Relaxed structures: Mg4CdTe5

Films of Mg4CdTe5 with (11-20) faces were cut to different thicknesses. Each has the bulk's composition, and bare surfaces. Indices refer to the conventional cell of the ordered crystal (R3m). On the cubic axes of the simpler crystal in which Mg and Cd aren't told apart, (11-20) is of the type {110}. The in-plane lattice was held at the bulk's, and all atoms relaxed.

The (11-20) surface of Mg4CdTe5 (R3m), 4.6 Å film, relaxed in HSE06 (VASP):
20
Lattice="18.8738 0.0023 0 -1.1144 7.8612 0 0 0 15.2828" pbc="T T F"
Te 0.216 6.458 6.215
Te 12.391 0.211 6.304
Te 4.619 1.766 6.301
Te 15.689 3.375 6.274
Te 7.947 4.922 6.306
Mg 14.797 1.015 7.332
Mg 7.021 2.566 7.338
Cd 18.173 4.064 7.312
Mg 10.35 5.718 7.343
Mg 2.592 7.258 7.32
Mg 10.907 1.788 7.94
Mg 6.464 6.496 7.945
Cd 18.73 0.133 7.971
Mg 3.149 3.327 7.963
Mg 14.239 4.946 7.95
Te 8.504 0.992 8.977
Te 11.833 4.141 8.979
Te 4.062 5.696 8.982
Te 15.132 7.306 9.008
Te 0.773 2.528 9.068

The (11-20) surface of Mg4CdTe5 (R3m), 4.6 Å film, relaxed in PBEsol (VASP):
20
Lattice="18.7813 0.0001 0 -1.1098 7.8294 0 0 0 15.2828" pbc="T T F"
Te 15.624 3.378 6.25
Te 0.208 6.407 6.225
Te 12.345 0.204 6.282
Te 4.607 1.733 6.28
Te 7.921 4.888 6.286
Cd 18.075 4.031 7.332
Mg 14.722 1.043 7.363
Mg 6.976 2.563 7.38
Mg 10.293 5.711 7.384
Mg 2.561 7.232 7.373
Mg 10.848 1.796 7.899
Mg 3.115 3.317 7.909
Mg 14.167 4.958 7.92
Mg 6.421 6.478 7.903
Cd 18.63 0.117 7.951
Te 8.476 0.973 8.996
Te 11.79 4.119 9.001
Te 4.052 5.648 9.003
Te 15.069 7.292 9.033
Te 0.763 2.492 9.058

The (11-20) surface of Mg4CdTe5 (R3m), 4.6 Å film, relaxed in r2SCAN (VASP):
20
Lattice="18.8802 0.0036 0 -1.1142 7.8603 0 0 0 15.2828" pbc="T T F"
Te 0.218 6.445 6.204
Te 12.402 0.209 6.308
Te 4.613 1.774 6.301
Te 15.706 3.368 6.273
Te 7.949 4.926 6.311
Mg 14.809 1.012 7.337
Mg 7.016 2.572 7.339
Cd 18.181 4.061 7.329
Mg 10.353 5.72 7.347
Mg 2.581 7.269 7.324
Mg 10.911 1.79 7.936
Mg 14.252 4.942 7.946
Mg 6.458 6.502 7.944
Cd 18.738 0.131 7.954
Mg 3.139 3.339 7.958
Te 8.506 0.996 8.971
Te 11.845 4.14 8.974
Te 4.056 5.704 8.981
Te 15.149 7.298 9.01
Te 0.776 2.515 9.079

The (11-20) surface of Mg4CdTe5 (R3m), 6.8 Å film, relaxed in HSE06 (VASP):
30
Lattice="18.8738 0.0023 0 -1.1144 7.8612 0 0 0 17.5655" pbc="T T F"
Te 15.496 3.517 6.344
Te 0.036 6.697 6.273
Te 12.222 0.376 6.359
Te 4.468 1.95 6.355
Te 7.774 5.097 6.359
Mg 14.821 0.944 6.939
Mg 7.061 2.534 6.932
Cd 18.129 4.125 6.931
Mg 10.368 5.683 6.933
Mg 2.629 7.25 6.92
Te 8.462 1.036 8.783
Mg 11.268 1.393 8.783
Te 0.731 2.62 8.783
Mg 3.528 2.97 8.783
Te 11.765 4.181 8.783
Mg 14.57 4.533 8.783
Te 4.014 5.758 8.783
Mg 6.823 6.115 8.783
Te 15.111 7.31 8.783
Cd -0.889 7.655 8.783
Mg 14.821 0.944 10.627
Mg 7.061 2.534 10.633
Cd 18.129 4.125 10.634
Mg 10.368 5.683 10.633
Mg 2.629 7.25 10.645
Te 12.222 0.376 11.206
Te 4.468 1.95 11.21
Te 15.496 3.517 11.222
Te 7.774 5.097 11.207
Te 0.036 6.697 11.293

The (11-20) surface of Mg4CdTe5 (R3m), 6.8 Å film, relaxed in PBEsol (VASP):
30
Lattice="18.7813 0.0001 0 -1.1098 7.8294 0 0 0 17.5655" pbc="T T F"
Te 12.162 0.385 6.342
Te 4.428 1.951 6.338
Te 15.429 3.516 6.33
Te 7.726 5.085 6.342
Te 0.004 6.668 6.281
Mg 2.597 7.224 6.945
Mg 14.758 0.946 6.958
Mg 7.019 2.524 6.951
Cd 18.029 4.117 6.991
Mg 10.317 5.663 6.951
Te 8.435 1.018 8.783
Mg 11.236 1.369 8.783
Te 0.727 2.587 8.783
Mg 3.521 2.941 8.783
Te 11.726 4.151 8.783
Mg 14.526 4.499 8.783
Te 4.001 5.721 8.783
Mg 6.803 6.072 8.783
Te 15.062 7.27 8.783
Cd -0.875 7.609 8.783
Mg 14.758 0.946 10.607
Mg 7.019 2.524 10.615
Cd 18.029 4.117 10.575
Mg 10.317 5.663 10.615
Mg 2.597 7.224 10.621
Te 12.162 0.385 11.224
Te 4.428 1.951 11.227
Te 15.429 3.516 11.235
Te 7.726 5.085 11.224
Te 0.004 6.668 11.285

The (11-20) surface of Mg4CdTe5 (R3m), 6.8 Å film, relaxed in r2SCAN (VASP):
30
Lattice="18.8802 0.0036 0 -1.1142 7.8603 0 0 0 17.5655" pbc="T T F"
Te 15.502 3.523 6.342
Te 0.033 6.693 6.263
Te 12.232 0.377 6.358
Te 4.471 1.949 6.352
Te 7.777 5.097 6.357
Mg 14.832 0.947 6.934
Mg 7.065 2.533 6.927
Mg 10.372 5.683 6.927
Mg 2.627 7.248 6.916
Cd 18.129 4.133 6.957
Te 8.465 1.038 8.783
Mg 11.272 1.395 8.783
Te 0.736 2.607 8.783
Mg 3.529 2.97 8.783
Te 11.768 4.183 8.783
Mg 14.573 4.539 8.783
Te 4.01 5.758 8.783
Mg 6.82 6.117 8.783
Te 15.121 7.314 8.783
Cd -0.881 7.635 8.783
Mg 14.832 0.947 10.631
Mg 7.065 2.533 10.639
Cd 18.129 4.133 10.609
Mg 10.372 5.683 10.638
Mg 2.627 7.248 10.65
Te 12.232 0.377 11.208
Te 4.471 1.949 11.213
Te 15.502 3.523 11.223
Te 7.777 5.097 11.209
Te 0.033 6.693 11.303

The (11-20) surface of Mg4CdTe5 (R3m), 9.1 Å film, relaxed in HSE06 (VASP):
40
Lattice="18.8738 0.0023 0 -1.1144 7.8612 0 0 0 19.8483" pbc="T T F"
Te 0.048 6.676 6.199
Te 12.215 0.374 6.314
Te 4.473 1.945 6.304
Te 15.51 3.514 6.287
Te 7.785 5.092 6.314
Cd 18.094 4.168 7.043
Mg 14.752 1.013 7.083
Mg 7.004 2.595 7.08
Mg 10.317 5.741 7.087
Mg 2.563 7.312 7.07
Mg 11.197 1.465 8.631
Mg 3.457 3.045 8.616
Mg 14.526 4.6 8.625
Mg 6.758 6.186 8.626
Cd -0.997 7.741 8.572
Te 8.422 1.075 8.882
Te 0.691 2.659 8.87
Te 11.746 4.216 8.878
Te 3.981 5.799 8.877
Te 15.056 7.351 8.877
Te 12.304 0.285 10.97
Te 4.538 1.868 10.971
Te 15.613 3.42 10.972
Te 7.864 5.005 10.967
Te 0.134 6.59 10.979
Mg 15.084 0.67 11.223
Mg 7.315 2.255 11.222
Mg 10.64 5.395 11.217
Mg 2.9 6.975 11.232
Cd -0.44 3.81 11.276
Cd 18.651 0.238 12.805
Mg 10.874 1.81 12.761
Mg 3.12 3.382 12.778
Mg 14.195 4.944 12.765
Mg 6.447 6.526 12.768
Te 8.342 1.161 13.534
Te 11.658 4.304 13.534
Te 3.916 5.876 13.544
Te 0.605 2.745 13.65
Te 14.952 7.444 13.561

The (11-20) surface of Mg4CdTe5 (R3m), 9.1 Å film, relaxed in PBEsol (VASP):
40
Lattice="18.7813 0.0001 0 -1.1098 7.8294 0 0 0 19.8483" pbc="T T F"
Te 0.021 6.643 6.222
Te 12.163 0.373 6.296
Te 4.441 1.937 6.282
Te 15.452 3.502 6.267
Te 7.744 5.073 6.298
Mg 14.679 1.024 7.137
Mg 6.952 2.596 7.133
Cd 17.991 4.159 7.109
Mg 10.257 5.73 7.143
Mg 2.518 7.303 7.142
Mg 11.156 1.45 8.616
Mg 3.435 3.03 8.594
Mg 14.478 4.576 8.608
Mg 6.727 6.153 8.613
Cd -0.989 7.7 8.586
Te 8.391 1.06 8.907
Te 0.68 2.632 8.887
Te 11.709 4.188 8.903
Te 3.962 5.767 8.911
Te 15.003 7.312 8.905
Te 12.264 0.273 10.945
Te 4.517 1.853 10.937
Te 15.558 3.398 10.943
Te 7.836 4.975 10.941
Te 0.125 6.547 10.961
Mg 15.033 0.661 11.24
Mg 7.282 2.238 11.236
Mg 10.601 5.365 11.232
Cd -0.434 3.786 11.262
Mg 2.88 6.945 11.254
Cd 18.546 0.245 12.74
Mg 10.812 1.815 12.706
Mg 3.073 3.389 12.707
Mg 14.124 4.938 12.711
Mg 6.397 6.511 12.715
Te 8.299 1.158 13.551
Te 0.576 2.728 13.626
Te 11.608 4.287 13.553
Te 3.886 5.852 13.566
Te 14.897 7.416 13.581

The (11-20) surface of Mg4CdTe5 (R3m), 9.1 Å film, relaxed in r2SCAN (VASP):
40
Lattice="18.8802 0.0036 0 -1.1142 7.8603 0 0 0 19.8483" pbc="T T F"
Te 0.043 6.671 6.187
Te 12.223 0.377 6.312
Te 4.471 1.946 6.302
Te 15.518 3.521 6.287
Te 7.789 5.093 6.311
Mg 14.763 1.016 7.073
Mg 7.006 2.594 7.067
Cd 18.093 4.178 7.072
Mg 10.324 5.74 7.075
Mg 2.557 7.312 7.063
Mg 11.202 1.465 8.634
Mg 3.46 3.045 8.62
Mg 14.533 4.602 8.629
Mg 6.762 6.185 8.629
Cd -0.995 7.727 8.568
Te 8.424 1.077 8.874
Te 0.694 2.649 8.875
Te 11.751 4.217 8.872
Te 3.982 5.8 8.869
Te 15.063 7.353 8.872
Te 12.308 0.287 10.976
Te 4.539 1.87 10.979
Te 15.62 3.423 10.977
Te 7.867 5.007 10.974
Te 0.137 6.579 10.973
Mg 15.09 0.672 11.219
Mg 7.319 2.255 11.219
Mg 10.645 5.395 11.215
Mg 2.903 6.975 11.228
Cd -0.438 3.797 11.28
Cd 18.65 0.248 12.776
Mg 10.881 1.81 12.773
Mg 3.114 3.382 12.785
Mg 14.205 4.946 12.775
Mg 6.449 6.524 12.781
Te 8.346 1.163 13.537
Te 11.666 4.307 13.536
Te 3.914 5.876 13.546
Te 14.961 7.451 13.561
Te 0.6 2.74 13.662
